Relaxed structures: Ga5AlP5Sb

One point defect at a time was put into Ga5AlP5Sb: Ga-on-P antisite (site 2 of 5); P vacancy (site 4 of 5); Ga vacancy (site 2 of 5). The perfect cell has 24 atoms. Its lattice was held, and the atoms relaxed.

Ga5AlP5Sb (Pmm2), relaxed in r2SCAN+D4:
{"group": "Pmm2", "cell": {"a": 3.923, "b": 3.924, "c": 16.649}, "sites": [["Al", "1a", 0, 0, 0.3495], ["Ga", "1a", 0, 0, 0.6704], ["Ga", "1a", 0, 0, 0.9901], ["Ga", "1d", 0.5, 0.5, 0.1499], ["Ga", "1d", 0.5, 0.5, 0.5105], ["Ga", "1d", 0.5, 0.5, 0.8303], ["P", "1b", 0, 0.5, 0.0701], ["P", "1b", 0, 0.5, 0.4297], ["P", "1b", 0, 0.5, 0.7503], ["P", "1c", 0.5, 0, 0.5904], ["P", "1c", 0.5, 0, 0.9101], ["Sb", "1c", 0.5, 0, 0.2488]]}

A neutral Ga-on-P antisite (site 2 of 5) in Ga5AlP5Sb (Pmm2), 24-atom cell, spin-polarized, relaxed in r2SCAN:
24
Lattice="-3.9412 3.9344 0 3.9412 3.9344 0 0 -3.9344 -16.7224" pbc="T T T"
Ga 0 0.014 -16.562
Ga 0 3.921 -16.562
P 0 -1.967 -15.273
P 0 1.967 -15.222
Ga -1.995 1.967 -13.922
Ga 1.995 1.967 -13.922
P -1.971 0 -12.595
P 1.971 0 -12.595
Ga 0 0.052 -11.26
Ga 0 3.882 -11.26
Ga 0 -1.967 -9.874
P 0 1.967 -9.87
Ga -1.922 1.967 -8.5
Ga 1.922 1.967 -8.5
P -1.971 3.934 -7.136
P 1.971 3.934 -7.136
Al 0 -0.031 -5.829
Al 0 3.965 -5.829
Sb 0 1.967 -4.155
Sb 0 5.902 -4.098
Ga -1.952 1.967 -2.478
Ga 1.952 1.967 -2.478
P -1.971 3.934 -1.167
P 1.971 3.934 -1.167

A neutral Ga-on-P antisite (site 2 of 5) in Ga5AlP5Sb (Pmm2), 24-atom cell, spin-polarized, relaxed in PBEsol:
24
Lattice="-3.9311 3.9274 0 3.9311 3.9274 0 0 -3.9274 -16.662" pbc="T T T"
Ga 0 0.017 -16.497
Ga 0 3.91 -16.497
P 0 -1.964 -15.219
P 0 1.964 -15.159
Ga -1.992 1.964 -13.869
Ga 1.992 1.964 -13.869
P -1.966 0 -12.549
P 1.966 0 -12.549
Ga 0 0.048 -11.221
Ga 0 3.88 -11.221
Ga 0 -1.964 -9.844
P 0 1.964 -9.84
Ga -1.921 1.964 -8.476
Ga 1.921 1.964 -8.476
P -1.966 3.927 -7.12
P 1.966 3.927 -7.12
Al 0 -0.038 -5.815
Al 0 3.965 -5.815
Sb 0 1.964 -4.143
Sb 0 5.891 -4.071
Ga -1.941 1.964 -2.46
Ga 1.941 1.964 -2.46
P -1.966 3.927 -1.157
P 1.966 3.927 -1.157

A neutral Ga-on-P antisite (site 2 of 5) in Ga5AlP5Sb (Pmm2), 24-atom cell, spin-polarized, relaxed in r2SCAN+D4:
24
Lattice="-3.9241 3.9228 0 3.9241 3.9228 0 0 -3.9228 -16.649" pbc="T T T"
Ga 0 0.014 -16.486
Ga 0 3.908 -16.486
P 0 -1.961 -15.205
P 0 1.961 -15.153
Ga -1.987 1.961 -13.859
Ga 1.987 1.961 -13.859
P -1.962 0 -12.539
P 1.962 0 -12.539
Ga 0 0.052 -11.21
Ga 0 3.871 -11.21
Ga 0 -1.961 -9.835
P 0 1.961 -9.83
Ga -1.914 1.961 -8.465
Ga 1.914 1.961 -8.465
P -1.962 3.923 -7.109
P 1.962 3.923 -7.109
Al 0 -0.031 -5.805
Al 0 3.954 -5.805
Sb 0 1.961 -4.138
Sb 0 5.884 -4.08
Ga -1.943 1.961 -2.464
Ga 1.943 1.961 -2.464
P -1.962 3.923 -1.16
P 1.962 3.923 -1.16

A neutral P vacancy (site 4 of 5) in Ga5AlP5Sb (Pmm2), 24-atom cell, relaxed in r2SCAN:
23
Lattice="-3.9412 3.9344 0 3.9412 3.9344 0 0 -3.9344 -16.7224" pbc="T T T"
P 0.039 -1.691 -15.321
P -0.069 2.244 -15.321
Ga 1.956 2.167 -13.998
Ga -1.986 2.142 -13.914
P -1.986 0.144 -12.585
P 1.956 0.179 -12.588
Ga -0.014 0.096 -11.231
Ga -0.017 4.03 -11.231
P -0.004 -1.898 -9.862
P -0.026 2.037 -9.862
Ga -1.986 1.978 -8.485
Ga 1.956 1.967 -8.527
P -1.986 3.939 -7.112
P 1.956 3.887 -7.138
Al -0.026 -0.081 -5.762
Al -0.004 3.854 -5.762
Sb -0.315 1.847 -3.983
Sb 0.285 5.781 -3.983
Ga -1.986 5.078 -3.047
Ga 1.956 5.224 -1.526
P -1.986 3.734 -1.175
Ga -0.034 0.306 -0.001
Ga 0.004 4.241 -0.001

A neutral P vacancy (site 4 of 5) in Ga5AlP5Sb (Pmm2), 24-atom cell, relaxed in PBEsol:
23
Lattice="-3.9311 3.9274 0 3.9311 3.9274 0 0 -3.9274 -16.662" pbc="T T T"
Ga -0.024 -3.64 -16.66
Ga -0.006 0.287 -16.66
P 0.039 -1.699 -15.269
P -0.069 2.228 -15.269
Ga 1.951 2.154 -13.953
Ga -1.981 2.133 -13.857
P -1.981 0.138 -12.542
P 1.951 0.181 -12.543
Ga -0.015 0.102 -11.188
Ga -0.015 4.03 -11.188
P 0 -1.882 -9.826
P -0.03 2.045 -9.826
Ga 1.951 1.978 -8.502
Ga -1.981 1.998 -8.445
P 1.951 3.898 -7.122
P -1.981 3.962 -7.079
Al -0.035 -0.015 -5.734
Al 0.005 3.912 -5.734
Sb -0.347 1.906 -3.93
Sb 0.317 5.833 -3.93
Ga -1.981 4.857 -3.176
Ga 1.951 5.177 -1.472
P -1.981 3.674 -1.174

A neutral P vacancy (site 4 of 5) in Ga5AlP5Sb (Pmm2), 24-atom cell, relaxed in r2SCAN+D4:
23
Lattice="-3.9241 3.9228 0 3.9241 3.9228 0 0 -3.9228 -16.649" pbc="T T T"
P 0.04 -1.692 -15.259
P -0.07 2.231 -15.259
Ga -1.977 2.13 -13.854
Ga 1.947 2.157 -13.942
P -1.977 0.14 -12.531
P 1.947 0.177 -12.537
Ga -0.013 0.094 -11.182
Ga -0.017 4.017 -11.182
P -0.003 -1.891 -9.819
P -0.027 2.032 -9.819
Ga 1.947 1.964 -8.49
Ga -1.977 1.975 -8.445
P -1.977 3.933 -7.079
P 1.947 3.879 -7.104
Al -0.025 -0.071 -5.731
Al -0.005 3.851 -5.731
Sb -0.317 1.852 -3.957
Sb 0.287 5.775 -3.957
Ga -1.977 5.07 -3.026
Ga 1.947 5.198 -1.527
P -1.977 3.714 -1.171
Ga -0.04 0.298 -0.007
Ga 0.01 4.22 -0.007

A neutral Ga vacancy (site 2 of 5) in Ga5AlP5Sb (Pmm2), 24-atom cell, spin-polarized, relaxed in r2SCAN:
23
Lattice="-3.9412 3.9344 0 3.9412 3.9344 0 0 -3.9344 -16.7224" pbc="T T T"
Ga 0 0 -16.423
Ga 0 3.934 -16.423
P -0.027 -1.967 -15.134
P 0.027 1.967 -15.134
Ga -1.971 1.967 -13.905
P -1.971 0.021 -12.599
P 1.971 -0.021 -12.599
Ga 0 0 -11.316
Ga 0 3.934 -11.316
P -0.006 -1.967 -9.927
P 0.006 1.967 -9.927
Ga -1.971 1.967 -8.622
Ga 1.971 1.967 -8.603
P -1.971 3.929 -7.224
P 1.971 3.94 -7.224
Al 0 0 -5.902
Al 0 3.934 -5.902
Sb 0.004 1.967 -4.141
Sb -0.004 5.902 -4.141
Ga -1.971 1.967 -2.421
Ga 1.971 1.967 -2.409
P -1.971 3.933 -1.109
P 1.971 3.936 -1.109

A neutral Ga vacancy (site 2 of 5) in Ga5AlP5Sb (Pmm2), 24-atom cell, spin-polarized, relaxed in PBEsol (doubtful):
23
Lattice="-3.9311 3.9274 0 3.9311 3.9274 0 0 -3.9274 -16.662" pbc="T T T"
Ga 0 0 -16.294
Ga 0 3.927 -16.294
P -0.098 -1.964 -14.991
P 0.098 1.964 -14.991
Ga -1.966 1.964 -13.866
P -1.966 -0.046 -12.647
P 1.966 0.046 -12.647
Ga 0 0 -11.339
Ga 0 3.927 -11.339
P 0.004 -1.964 -9.943
P -0.004 1.964 -9.943
Ga -1.966 1.964 -8.62
Ga 1.966 1.964 -8.62
P -1.966 3.926 -7.223
P 1.966 3.929 -7.223
Al 0 0 -5.891
Al 0 3.927 -5.891
Sb -0.007 1.964 -4.102
Sb 0.007 5.891 -4.102
Ga 1.966 1.964 -2.369
Ga -1.966 1.964 -2.345
P -1.966 3.941 -1.046
P 1.966 3.914 -1.046

A neutral Ga vacancy (site 2 of 5) in Ga5AlP5Sb (Pmm2), 24-atom cell, spin-polarized, relaxed in r2SCAN+D4:
23
Lattice="-3.9241 3.9228 0 3.9241 3.9228 0 0 -3.9228 -16.649" pbc="T T T"
Ga 0 0 -16.34
Ga 0 3.923 -16.34
P -0.035 -1.961 -15.06
P 0.035 1.961 -15.06
Ga -1.962 1.961 -13.827
P -1.962 -0.018 -12.563
P 1.962 0.018 -12.563
Ga 0 0 -11.277
Ga 0 3.923 -11.277
P -0.001 -1.961 -9.892
P 0.001 1.961 -9.892
Ga -1.962 1.961 -8.587
Ga 1.962 1.961 -8.578
P -1.962 3.92 -7.196
P 1.962 3.926 -7.196
Al 0 0 -5.879
Al 0 3.923 -5.879
Sb 0.002 1.961 -4.117
Sb -0.002 5.884 -4.117
Ga -1.962 1.961 -2.395
Ga 1.962 1.961 -2.391
P -1.962 3.924 -1.094
P 1.962 3.921 -1.094
